Relaxed structures: TaWN

In TaWN, one Ta atom in 8 was replaced by Zr, Nb or Sb. All runs used one cell of 24 atoms, in which the atoms and the lattice relaxed.

TaWN (P4/nmm), relaxed in r2SCAN+SOC:
{"group": "P4/nmm", "origin": 2, "cell": {"a": 3.079, "c": 7.857}, "sites": [["N", "2c", 0.25, 0.25, 0.8782], ["Ta", "2c", 0.25, 0.25, 0.1661], ["W", "2c", 0.25, 0.25, 0.5993]]}

Zr substituting for Ta in TaWN (P4/nmm), 1 in 8, relaxed in r2SCAN:
{"group": "I4mm", "cell": {"a": 6.193, "c": 15.697}, "sites": [["N", "2a", 0, 0, 0.4382], ["N", "2a", 0, 0, 0.9349], ["N", "4b", 0, 0.5, 0.4392], ["N", "8c", 0.2444, 0.2444, 0.5613], ["Ta", "2a", 0, 0, 0.5833], ["Ta", "4b", 0, 0.5, 0.0844], ["Ta", "8c", 0.2491, 0.2491, 0.4171], ["W", "2a", 0, 0, 0.2987], ["W", "2a", 0, 0, 0.7984], ["W", "4b", 0, 0.5, 0.2997], ["W", "8c", 0.2489, 0.2489, 0.7018], ["Zr", "2a", 0, 0, 0.0794]]}

Zr substituting for Ta in TaWN (P4/nmm), 1 in 8, relaxed in PBEsol:
{"group": "I4mm", "cell": {"a": 6.17, "c": 15.589}, "sites": [["N", "2a", 0, 0, 0.4379], ["N", "2a", 0, 0, 0.9343], ["N", "4b", 0, 0.5, 0.4386], ["N", "8c", 0.2448, 0.2448, 0.5619], ["Ta", "2a", 0, 0, 0.5824], ["Ta", "4b", 0, 0.5, 0.083], ["Ta", "8c", 0.2493, 0.2493, 0.4184], ["W", "2a", 0, 0, 0.2988], ["W", "2a", 0, 0, 0.7983], ["W", "4b", 0, 0.5, 0.2996], ["W", "8c", 0.2491, 0.2491, 0.7016], ["Zr", "2a", 0, 0, 0.0785]]}

Zr substituting for Ta in TaWN (P4/nmm), 1 in 8, relaxed in r2SCAN+SOC:
{"group": "I4mm", "cell": {"a": 6.19, "c": 15.703}, "sites": [["N", "2a", 0, 0, 0.4383], ["N", "2a", 0, 0, 0.9349], ["N", "4b", 0, 0.5, 0.4394], ["N", "8c", 0.2443, 0.2443, 0.5611], ["Ta", "2a", 0, 0, 0.5834], ["Ta", "4b", 0, 0.5, 0.0845], ["Ta", "8c", 0.249, 0.249, 0.4171], ["W", "2a", 0, 0, 0.2989], ["W", "2a", 0, 0, 0.7986], ["W", "4b", 0, 0.5, 0.2998], ["W", "8c", 0.2489, 0.2489, 0.7016], ["Zr", "2a", 0, 0, 0.0793]]}

Zr substituting for Ta in TaWN (P4/nmm), 1 in 8, relaxed in HSE06:
{"group": "I4mm", "cell": {"a": 6.175, "c": 15.641}, "sites": [["N", "2a", 0, 0, 0.438], ["N", "2a", 0, 0, 0.9348], ["N", "4b", 0, 0.5, 0.439], ["N", "8c", 0.2447, 0.2447, 0.5614], ["Ta", "2a", 0, 0, 0.5829], ["Ta", "4b", 0, 0.5, 0.084], ["Ta", "8c", 0.2492, 0.2492, 0.4176], ["W", "2a", 0, 0, 0.2987], ["W", "2a", 0, 0, 0.7984], ["W", "4b", 0, 0.5, 0.2997], ["W", "8c", 0.2489, 0.2489, 0.7017], ["Zr", "2a", 0, 0, 0.0789]]}

Nb substituting for Ta in TaWN (P4/nmm), 1 in 8, relaxed in r2SCAN:
{"group": "I4mm", "cell": {"a": 6.164, "c": 15.703}, "sites": [["N", "2a", 0, 0, 0.4391], ["N", "2a", 0, 0, 0.9378], ["N", "4b", 0, 0.5, 0.4389], ["N", "8c", 0.2478, 0.2478, 0.5614], ["Nb", "2a", 0, 0, 0.0824], ["Ta", "2a", 0, 0, 0.5836], ["Ta", "4b", 0, 0.5, 0.0829], ["Ta", "8c", 0.2499, 0.2499, 0.4172], ["W", "2a", 0, 0, 0.2997], ["W", "2a", 0, 0, 0.7992], ["W", "4b", 0, 0.5, 0.2995], ["W", "8c", 0.2497, 0.2497, 0.2004]]}

Nb substituting for Ta in TaWN (P4/nmm), 1 in 8, relaxed in PBEsol:
{"group": "I4mm", "cell": {"a": 6.145, "c": 15.583}, "sites": [["N", "2a", 0, 0, 0.4386], ["N", "2a", 0, 0, 0.9372], ["N", "4b", 0, 0.5, 0.4383], ["N", "8c", 0.2484, 0.2484, 0.562], ["Nb", "2a", 0, 0, 0.081], ["Ta", "2a", 0, 0, 0.5822], ["Ta", "4b", 0, 0.5, 0.0816], ["Ta", "8c", 0.25, 0.25, 0.9185], ["W", "2a", 0, 0, 0.2998], ["W", "2a", 0, 0, 0.7992], ["W", "4b", 0, 0.5, 0.2996], ["W", "8c", 0.2496, 0.2496, 0.2003]]}

Nb substituting for Ta in TaWN (P4/nmm), 1 in 8, relaxed in r2SCAN+SOC:
{"group": "I4mm", "cell": {"a": 6.162, "c": 15.705}, "sites": [["N", "2a", 0, 0, 0.4392], ["N", "2a", 0, 0, 0.9378], ["N", "4b", 0, 0.5, 0.439], ["N", "8c", 0.2478, 0.2478, 0.5613], ["Nb", "2a", 0, 0, 0.0824], ["Ta", "2a", 0, 0, 0.5836], ["Ta", "4b", 0, 0.5, 0.0829], ["Ta", "8c", 0.2499, 0.2499, 0.4171], ["W", "2a", 0, 0, 0.2998], ["W", "2a", 0, 0, 0.7992], ["W", "4b", 0, 0.5, 0.2996], ["W", "8c", 0.2497, 0.2497, 0.2003]]}

Nb substituting for Ta in TaWN (P4/nmm), 1 in 8, relaxed in HSE06:
{"group": "I4mm", "cell": {"a": 6.146, "c": 15.648}, "sites": [["N", "2a", 0, 0, 0.4389], ["N", "2a", 0, 0, 0.9377], ["N", "4b", 0, 0.5, 0.4386], ["N", "8c", 0.2482, 0.2482, 0.5616], ["Nb", "2a", 0, 0, 0.0821], ["Ta", "2a", 0, 0, 0.5832], ["Ta", "4b", 0, 0.5, 0.0824], ["Ta", "8c", 0.25, 0.25, 0.4176], ["W", "2a", 0, 0, 0.2997], ["W", "2a", 0, 0, 0.7992], ["W", "4b", 0, 0.5, 0.2995], ["W", "8c", 0.2496, 0.2496, 0.2003]]}

Sb substituting for Ta in TaWN (P4/nmm), 1 in 8, relaxed in r2SCAN:
{"group": "I4mm", "cell": {"a": 6.245, "c": 15.713}, "sites": [["N", "2a", 0, 0, 0.4357], ["N", "2a", 0, 0, 0.9319], ["N", "4b", 0, 0.5, 0.4382], ["N", "8c", 0.232, 0.232, 0.5579], ["Sb", "2a", 0, 0, 0.1057], ["Ta", "2a", 0, 0, 0.5841], ["Ta", "4b", 0, 0.5, 0.0816], ["Ta", "8c", 0.2474, 0.2474, 0.9178], ["W", "2a", 0, 0, 0.3002], ["W", "2a", 0, 0, 0.7953], ["W", "4b", 0, 0.5, 0.2992], ["W", "8c", 0.2468, 0.2468, 0.7015]]}

Sb substituting for Ta in TaWN (P4/nmm), 1 in 8, relaxed in PBEsol:
{"group": "I4mm", "cell": {"a": 6.218, "c": 15.62}, "sites": [["N", "2a", 0, 0, 0.4361], ["N", "2a", 0, 0, 0.9323], ["N", "4b", 0, 0.5, 0.4375], ["N", "8c", 0.2337, 0.2337, 0.5584], ["Sb", "2a", 0, 0, 0.1041], ["Ta", "2a", 0, 0, 0.5833], ["Ta", "4b", 0, 0.5, 0.0803], ["Ta", "8c", 0.2479, 0.2479, 0.9188], ["W", "2a", 0, 0, 0.3004], ["W", "2a", 0, 0, 0.7957], ["W", "4b", 0, 0.5, 0.2992], ["W", "8c", 0.2467, 0.2467, 0.7014]]}

Sb substituting for Ta in TaWN (P4/nmm), 1 in 8, relaxed in r2SCAN+SOC:
{"group": "I4mm", "cell": {"a": 6.243, "c": 15.716}, "sites": [["N", "2a", 0, 0, 0.4357], ["N", "2a", 0, 0, 0.9321], ["N", "4b", 0, 0.5, 0.4383], ["N", "8c", 0.2316, 0.2316, 0.5578], ["Sb", "2a", 0, 0, 0.106], ["Ta", "2a", 0, 0, 0.5841], ["Ta", "4b", 0, 0.5, 0.0815], ["Ta", "8c", 0.2474, 0.2474, 0.9178], ["W", "2a", 0, 0, 0.3003], ["W", "2a", 0, 0, 0.7955], ["W", "4b", 0, 0.5, 0.2994], ["W", "8c", 0.2467, 0.2467, 0.7014]]}

Sb substituting for Ta in TaWN (P4/nmm), 1 in 8, relaxed in HSE06:
{"group": "I4mm", "cell": {"a": 6.228, "c": 15.662}, "sites": [["N", "2a", 0, 0, 0.4358], ["N", "2a", 0, 0, 0.9315], ["N", "4b", 0, 0.5, 0.438], ["N", "8c", 0.2321, 0.2321, 0.5582], ["Sb", "2a", 0, 0, 0.1052], ["Ta", "2a", 0, 0, 0.5837], ["Ta", "4b", 0, 0.5, 0.0813], ["Ta", "8c", 0.2474, 0.2474, 0.9183], ["W", "2a", 0, 0, 0.3002], ["W", "2a", 0, 0, 0.7952], ["W", "4b", 0, 0.5, 0.2993], ["W", "8c", 0.2469, 0.2469, 0.7014]]}
